Relaxed structures from a DFT study of SiGe (F-43m) with Sb on 3.7% of the Si sites (8.7×10²⁰ cm⁻³); ordered alloy, periodic array of neutral dopants, at the undoped r2SCAN lattice

They can include metastable forms, forms that only their symmetry keeps from distorting, and reference structures, such as a clean host or a free molecule. Many lattices were held, and may come from another functional.

A doped cell (Ge27Si26Sb), relaxed in r2SCAN on the undoped crystal's lattice:
{"group": "F-43m", "cell": {"a": 16.64}, "sites": [["Ge", "4a", 0, 0, 0], ["Ge", "16e", 0.1597, 0.1597, 0.3403], ["Ge", "16e", 0.1666, 0.1666, 0.6666], ["Ge", "24f", 0, 0, 0.3337], ["Ge", "48h", 0.0006, 0.1669, 0.8331], ["Sb", "4c", 0.25, 0.25, 0.25], ["Si", "16e", 0.0833, 0.0833, 0.9167], ["Si", "16e", 0.0835, 0.0835, 0.5835], ["Si", "24g", 0.0838, 0.25, 0.75], ["Si", "48h", 0.0818, 0.0818, 0.2489]]}
